Relaxed structures: YGaAl2O6

The Y and Ga atoms of YGaAl2O6 were arranged in different patterns on the sites that they share. All patterns used one cell of 20 atoms with 4 of these sites, and the atoms and the lattice relaxed.

YGaAl2O6 (R32), R32 order with 100% unlike pairs, relaxed in PBE (VASP):
{"group": "R32", "cell": {"a": 5.167, "c": 27.56}, "sites": [["Al", "6c", 0, 0, 0.0508], ["Al", "6c", 0, 0, 0.4475], ["Ga", "6c", 0, 0, 0.3081], ["O", "9d", 0, 0.7078, 0], ["O", "9e", 0, 0.732, 0.5], ["O", "18f", 0.0023, 0.3385, 0.2539], ["Y", "6c", 0, 0, 0.2005]]}

YGaAl2O6 (R32), R32 order with 0% unlike pairs, relaxed in PBE (VASP):
{"group": "R32", "cell": {"a": 5.151, "c": 27.289}, "sites": [["Al", "6c", 0, 0, 0.1999], ["Al", "6c", 0, 0, 0.3039], ["Ga", "6c", 0, 0, 0.4496], ["O", "9d", 0, 0.3322, 0], ["O", "9e", 0, 0.3266, 0.5], ["O", "18f", 0.035, 0.6191, 0.9148], ["Y", "6c", 0, 0, 0.0601]]}
